Relaxed structures: ZnGeO3

Films of ZnGeO3 with (10-11) faces were cut to different thicknesses. Each has the bulk's composition, and bare surfaces. The in-plane lattice was held at the bulk's, and all atoms relaxed.

ZnGeO3 (R-3), relaxed in r2SCAN+D3(BJ):
{"group": "R-3", "cell": {"a": 4.954, "c": 13.79}, "sites": [["Ge", "6c", 0, 0, 0.3438], ["O", "18f", 0.0151, 0.6386, 0.9235], ["Zn", "6c", 0, 0, 0.1329]]}

The (10-11) surface of ZnGeO3 (R-3), 4.1 Å film, relaxed in HSE06:
10
Lattice="5.4484 0.0185 0 -2.2748 4.4103 0 0 0 16.616" pbc="T T F"
Zn 1.652 0.68 6.98
O 3.585 0.774 7.296
O 0.783 2.365 7.339
O -1.82 3.57 7.296
Ge -0.953 2.3 8.308
Ge 1.843 3.742 8.308
O -0.421 0.858 9.32
O 2.709 2.472 9.32
O 0.106 3.677 9.277
Zn 1.512 0.952 9.636

The (10-11) surface of ZnGeO3 (R-3), 4.1 Å film, relaxed in PBEsol:
10
Lattice="5.4334 -0.0001 0 -2.2837 4.4274 0 0 0 16.616" pbc="T T F"
Zn 1.639 0.688 7.019
O 3.569 0.776 7.281
O 0.768 2.376 7.319
O -1.835 3.594 7.281
Ge -0.966 2.304 8.308
Ge 1.832 3.748 8.308
O -0.419 0.849 9.335
O 2.701 2.458 9.335
O 0.098 3.676 9.297
Zn 1.511 0.937 9.597

The (10-11) surface of ZnGeO3 (R-3), 4.1 Å film, relaxed in r2SCAN:
10
Lattice="5.4351 0.0094 0 -2.2766 4.4137 0 0 0 16.616" pbc="T T F"
Zn 1.644 0.683 7
O 3.573 0.776 7.29
O 0.774 2.369 7.33
O -1.827 3.579 7.29
Ge -0.96 2.299 8.308
Ge 1.838 3.742 8.308
O -0.42 0.85 9.326
O 2.704 2.461 9.326
O 0.103 3.671 9.286
Zn 1.51 0.944 9.616

The (10-11) surface of ZnGeO3 (R-3), 4.1 Å film, relaxed in r2SCAN+D3(BJ):
10
Lattice="5.4141 0.0053 0 -2.2711 4.4031 0 0 0 16.616" pbc="T T F"
Zn 1.636 0.683 6.996
O 3.56 0.776 7.289
O 0.767 2.366 7.326
O -1.827 3.572 7.289
Ge -0.961 2.292 8.308
Ge 1.83 3.731 8.308
O -0.42 0.844 9.327
O 2.696 2.451 9.327
O 0.102 3.656 9.29
Zn 1.505 0.937 9.62

The (10-11) surface of ZnGeO3 (R-3), 8.2 Å film, relaxed in HSE06:
20
Lattice="5.4484 0.0185 0 -2.2748 4.4103 0 0 0 20.7346" pbc="T T F"
O 0.262 1.844 6.327
Zn 1.659 0.783 7.059
O 3.562 0.337 7.372
Ge -0.973 1.889 7.502
O -1.556 3.549 7.809
O 2.011 2.112 8.614
Ge 2.204 3.838 8.888
O -0.436 1.234 9.113
Zn 1.595 0.871 10.029
O 0.783 3.995 10.182
O 3.27 3.679 10.553
Zn -0.715 2.375 10.706
O 1.315 2.012 11.622
Ge 1.85 3.836 11.847
O 4.317 1.152 12.12
O 0.161 4.107 12.926
Ge 1.853 1.356 13.233
O 2.767 2.927 13.363
Zn -0.78 2.462 13.675
O 0.617 1.401 14.407

The (10-11) surface of ZnGeO3 (R-3), 8.2 Å film, relaxed in PBEsol:
20
Lattice="5.4334 -0.0001 0 -2.2837 4.4274 0 0 0 20.7346" pbc="T T F"
O 0.273 1.884 6.332
Zn 1.637 0.795 7.081
O 3.536 0.304 7.332
Ge 4.434 1.906 7.491
O -1.579 3.588 7.788
O 2.047 2.079 8.63
Ge 2.175 3.836 8.873
O -0.446 1.249 9.112
Zn 1.585 0.857 10.045
O 0.744 3.97 10.178
O 3.272 3.707 10.557
Zn -0.719 2.393 10.69
O 1.312 2 11.623
Ge 1.841 3.84 11.862
O 4.253 1.17 12.104
O 0.161 4.089 12.947
Ge 1.865 1.343 13.244
O 2.764 2.945 13.403
Zn -0.771 2.454 13.654
O 0.593 1.365 14.402

The (10-11) surface of ZnGeO3 (R-3), 8.2 Å film, relaxed in r2SCAN:
20
Lattice="5.4351 0.0094 0 -2.2766 4.4137 0 0 0 20.7346" pbc="T T F"
O 0.283 1.866 6.339
Zn 1.666 0.791 7.073
O 3.56 0.323 7.356
Ge -0.968 1.9 7.502
O -1.549 3.568 7.81
O 2.028 2.098 8.624
Ge 2.192 3.835 8.883
O -0.434 1.242 9.118
Zn 1.584 0.86 10.031
O 0.765 3.983 10.174
O 3.266 3.684 10.561
Zn -0.712 2.384 10.703
O 1.307 2.001 11.617
Ge 1.838 3.832 11.851
O 4.279 1.155 12.11
O 0.145 4.09 12.925
Ge 1.841 1.344 13.233
O 2.748 2.93 13.379
Zn -0.794 2.453 13.662
O 0.589 1.378 14.396

The (10-11) surface of ZnGeO3 (R-3), 8.2 Å film, relaxed in r2SCAN+D3(BJ):
20
Lattice="5.4141 0.0053 0 -2.2711 4.4031 0 0 0 20.7346" pbc="T T F"
O 0.283 1.876 6.344
Zn 1.661 0.793 7.072
O 3.551 0.316 7.356
Ge -0.966 1.902 7.509
O -1.541 3.57 7.82
O 2.031 2.088 8.625
Ge 2.181 3.825 8.884
O -0.433 1.245 9.123
Zn 1.576 0.853 10.027
O 0.757 3.967 10.171
O 3.252 3.676 10.564
Zn -0.709 2.381 10.707
O 1.3 1.989 11.612
Ge 1.828 3.818 11.85
O 4.25 1.151 12.11
O 0.137 4.067 12.915
Ge 1.833 1.332 13.225
O 2.729 2.923 13.379
Zn -0.795 2.441 13.663
O 0.584 1.358 14.391

The (10-11) surface of ZnGeO3 (R-3), 12.4 Å film, relaxed in HSE06:
30
Lattice="5.4484 0.0185 0 -2.2748 4.4103 0 0 0 24.8532" pbc="T T F"
O 0.161 1.82 6.369
Zn 1.577 0.735 7.039
O 3.501 0.271 7.367
Ge 4.38 1.866 7.555
O -1.644 3.524 7.811
O 1.975 2.026 8.577
Ge 2.121 3.768 8.841
O -0.555 1.202 9.17
Zn 1.488 0.785 9.981
O 0.676 3.854 10.114
O 3.147 3.617 10.515
Zn -0.806 2.346 10.835
O 1.342 1.801 11.638
Ge 1.71 3.67 11.738
O 4.012 1.065 12.162
O 0.031 3.812 12.692
Ge 2.334 1.208 13.116
O 2.702 3.077 13.215
Zn -0.598 2.513 14.018
O 0.897 1.261 14.338
O 3.368 1.023 14.739
Zn 2.556 4.093 14.872
O -0.849 3.657 15.683
Ge 1.923 1.109 16.012
O 2.069 2.852 16.276
O 0.24 1.335 17.042
Ge -0.336 3.011 17.298
O 2.818 0.197 17.487
Zn 2.467 4.142 17.814
O -1.566 3.04 18.485

The (10-11) surface of ZnGeO3 (R-3), 12.4 Å film, relaxed in PBEsol:
30
Lattice="5.4334 -0.0001 0 -2.2837 4.4274 0 0 0 24.8532" pbc="T T F"
O 0.132 1.833 6.358
Zn 1.513 0.723 7.048
O 3.429 0.217 7.312
Ge 4.297 1.84 7.526
O -1.71 3.536 7.765
O 1.962 1.975 8.587
Ge 2.055 3.746 8.812
O -0.605 1.194 9.152
Zn 1.438 0.756 9.996
O 0.608 3.823 10.107
O 3.125 3.622 10.492
Zn -0.842 2.339 10.8
O 1.319 1.788 11.638
Ge 1.683 3.666 11.734
O 4.008 1.061 12.148
O 0.008 3.813 12.706
Ge 2.333 1.208 13.119
O 2.697 3.086 13.215
Zn -0.576 2.535 14.054
O 0.891 1.252 14.361
O 3.408 1.051 14.746
Zn 2.578 4.118 14.857
O -0.812 3.681 15.701
Ge 1.961 1.128 16.042
O 2.054 2.899 16.267
O 0.293 1.338 17.089
Ge -0.281 3.034 17.327
O 2.871 0.229 17.541
Zn 2.503 4.151 17.805
O -1.549 3.041 18.495

The (10-11) surface of ZnGeO3 (R-3), 12.4 Å film, relaxed in r2SCAN:
30
Lattice="5.4351 0.0094 0 -2.2766 4.4137 0 0 0 24.8532" pbc="T T F"
O 0.187 1.847 6.382
Zn 1.59 0.748 7.05
O 3.504 0.265 7.351
Ge 4.377 1.874 7.558
O -1.63 3.55 7.813
O 1.996 2.02 8.587
Ge 2.117 3.771 8.838
O -0.547 1.216 9.178
Zn 1.481 0.776 9.978
O 0.669 3.855 10.11
O 3.152 3.621 10.52
Zn -0.797 2.352 10.842
O 1.334 1.797 11.63
Ge 1.709 3.671 11.739
O 4.009 1.066 12.169
O 0.017 3.804 12.685
Ge 2.317 1.2 13.114
O 2.692 3.074 13.223
Zn -0.613 2.509 14.011
O 0.873 1.249 14.333
O 3.357 1.015 14.743
Zn 2.545 4.095 14.875
O -0.862 3.645 15.675
Ge 1.909 1.1 16.015
O 2.03 2.851 16.266
O 0.22 1.311 17.04
Ge -0.351 2.996 17.296
O 2.799 0.192 17.502
Zn 2.436 4.122 17.804
O 3.839 3.023 18.472

The (10-11) surface of ZnGeO3 (R-3), 12.4 Å film, relaxed in r2SCAN+D3(BJ):
30
Lattice="5.4141 0.0053 0 -2.2711 4.4031 0 0 0 24.8532" pbc="T T F"
O 0.19 1.864 6.394
Zn 1.589 0.757 7.053
O 3.499 0.265 7.357
Ge 4.361 1.878 7.572
O -1.616 3.559 7.831
O 2.003 2.016 8.593
Ge 2.111 3.767 8.846
O -0.541 1.224 9.19
Zn 1.477 0.773 9.979
O 0.67 3.848 10.113
O 3.146 3.615 10.528
Zn -0.786 2.353 10.855
O 1.327 1.791 11.628
Ge 1.705 3.662 11.741
O 3.997 1.064 12.177
O 0.01 3.79 12.676
Ge 2.301 1.192 13.112
O 2.68 3.063 13.225
Zn -0.621 2.495 13.999
O 0.861 1.238 14.325
O 3.337 1.005 14.741
Zn 2.529 4.081 14.875
O -0.866 3.624 15.663
Ge 1.895 1.087 16.007
O 2.004 2.837 16.26
O 0.208 1.29 17.022
Ge -0.354 2.976 17.281
O 2.779 0.186 17.496
Zn 2.417 4.097 17.8
O 3.817 2.99 18.459

The (10-11) surface of ZnGeO3 (R-3), 16.5 Å film, relaxed in HSE06:
40
Lattice="5.4484 0.0185 0 -2.2748 4.4103 0 0 0 28.9718" pbc="T T F"
O 0.159 1.828 6.383
Zn 1.582 0.741 7.035
O 3.509 0.275 7.376
Ge 4.381 1.873 7.575
O -1.626 3.538 7.842
O 1.995 2.032 8.566
Ge 2.12 3.772 8.854
O -0.545 1.202 9.188
Zn 1.49 0.774 9.948
O 0.677 3.855 10.106
O 3.131 3.602 10.543
Zn -0.813 2.34 10.859
O 1.315 1.779 11.608
Ge 1.691 3.648 11.752
O 3.968 1.048 12.178
O -0.022 3.757 12.642
Ge 2.266 1.156 13.08
O 2.611 3.037 13.275
Zn -0.687 2.448 13.973
O 0.796 1.133 14.259
O 3.238 0.948 14.713
Zn 2.447 4.044 14.999
O -0.851 3.454 15.696
Ge 1.768 0.925 15.892
O 1.781 2.734 16.329
O 0.067 1.033 16.794
Ge 0.069 2.843 17.22
O 2.719 0.302 17.364
Zn 2.573 4.151 18.113
O -1.371 2.889 18.429
O 1.083 2.636 18.865
Zn 2.544 1.307 19.024
O 4.579 0.879 19.784
Ge -0.36 2.719 20.118
O 2.039 0.049 20.406
O 3.385 2.953 21.13
Ge 5.101 0.226 21.397
O 0.525 1.806 21.596
Zn 2.453 1.34 21.937
O 3.875 0.253 22.589

The (10-11) surface of ZnGeO3 (R-3), 16.5 Å film, relaxed in PBEsol:
40
Lattice="5.4334 -0.0001 0 -2.2837 4.4274 0 0 0 28.9718" pbc="T T F"
O 0.125 1.842 6.368
Zn 1.516 0.726 7.029
O 3.441 0.216 7.311
Ge 4.294 1.845 7.543
O -1.687 3.552 7.793
O 1.993 1.976 8.559
Ge 2.053 3.747 8.814
O -0.593 1.19 9.166
Zn 1.436 0.736 9.941
O 0.605 3.817 10.084
O 3.103 3.599 10.514
Zn -0.854 2.328 10.824
O 1.277 1.757 11.589
Ge 1.655 3.636 11.737
O 3.948 1.033 12.156
O -0.064 3.742 12.639
Ge 2.242 1.139 13.069
O 2.59 3.03 13.27
Zn -0.699 2.454 13.989
O 0.766 1.121 14.266
O 3.25 0.95 14.706
Zn 2.432 4.045 14.983
O -0.857 3.469 15.701
Ge 1.774 0.933 15.903
O 1.797 2.757 16.333
O 0.068 1.039 16.816
Ge 0.077 2.863 17.235
O 2.739 0.314 17.383
Zn 2.587 4.171 18.148
O -1.37 2.9 18.458
O 1.127 2.681 18.888
Zn 2.58 1.336 19.03
O 4.609 0.881 19.806
Ge -0.321 2.752 20.158
O 2.024 0.095 20.413
O 3.42 2.947 21.179
Ge 5.155 0.227 21.428
O 0.576 1.855 21.66
Zn 2.501 1.346 21.942
O 3.891 0.229 22.604

The (10-11) surface of ZnGeO3 (R-3), 16.5 Å film, relaxed in r2SCAN:
40
Lattice="5.4351 0.0094 0 -2.2766 4.4137 0 0 0 28.9718" pbc="T T F"
O 0.183 1.856 6.393
Zn 1.592 0.754 7.044
O 3.51 0.269 7.358
Ge 4.376 1.881 7.574
O -1.614 3.563 7.841
O 2.014 2.026 8.576
Ge 2.114 3.775 8.849
O -0.539 1.217 9.192
Zn 1.482 0.765 9.947
O 0.67 3.856 10.102
O 3.137 3.61 10.545
Zn -0.804 2.348 10.86
O 1.312 1.778 11.601
Ge 1.692 3.652 11.754
O 3.968 1.052 12.18
O -0.031 3.754 12.639
Ge 2.257 1.152 13.078
O 2.608 3.038 13.282
Zn -0.695 2.446 13.967
O 0.785 1.132 14.257
O 3.236 0.942 14.715
Zn 2.439 4.042 15.005
O -0.864 3.449 15.689
Ge 1.764 0.922 15.894
O 1.775 2.734 16.333
O 0.053 1.022 16.792
Ge 0.052 2.836 17.218
O 2.709 0.296 17.371
Zn 2.548 4.139 18.112
O -1.393 2.878 18.426
O 1.075 2.632 18.87
Zn 2.539 1.309 19.025
O 4.559 0.857 19.78
Ge -0.37 2.713 20.122
O 2.007 0.048 20.396
O 3.358 2.924 21.131
Ge 5.08 0.202 21.397
O 0.511 1.805 21.614
Zn 2.429 1.32 21.927
O 3.838 0.218 22.578

The (10-11) surface of ZnGeO3 (R-3), 16.5 Å film, relaxed in r2SCAN+D3(BJ):
40
Lattice="5.4141 0.0053 0 -2.2711 4.4031 0 0 0 28.9718" pbc="T T F"
O 0.184 1.868 6.411
Zn 1.59 0.758 7.053
O 3.504 0.264 7.368
Ge 4.357 1.881 7.593
O -1.602 3.568 7.862
O 2.02 2.018 8.588
Ge 2.108 3.768 8.861
O -0.535 1.222 9.207
Zn 1.477 0.759 9.954
O 0.669 3.845 10.111
O 3.131 3.603 10.557
Zn -0.794 2.347 10.874
O 1.308 1.773 11.605
Ge 1.69 3.643 11.761
O 3.958 1.05 12.189
O -0.034 3.742 12.64
Ge 2.246 1.146 13.081
O 2.6 3.03 13.288
Zn -0.699 2.437 13.966
O 0.779 1.129 14.256
O 3.225 0.936 14.716
Zn 2.431 4.031 15.006
O -0.867 3.439 15.684
Ge 1.757 0.919 15.891
O 1.766 2.727 16.332
O 0.046 1.016 16.782
Ge 0.043 2.825 17.211
O 2.696 0.293 17.367
Zn 2.527 4.121 18.098
O -1.398 2.865 18.415
O 1.064 2.623 18.861
Zn 2.527 1.306 19.018
O 4.539 0.844 19.765
Ge -0.375 2.7 20.11
O 1.984 0.047 20.384
O 3.335 2.9 21.109
Ge 5.061 0.19 21.379
O 0.5 1.801 21.603
Zn 2.414 1.307 21.919
O 3.82 0.198 22.561
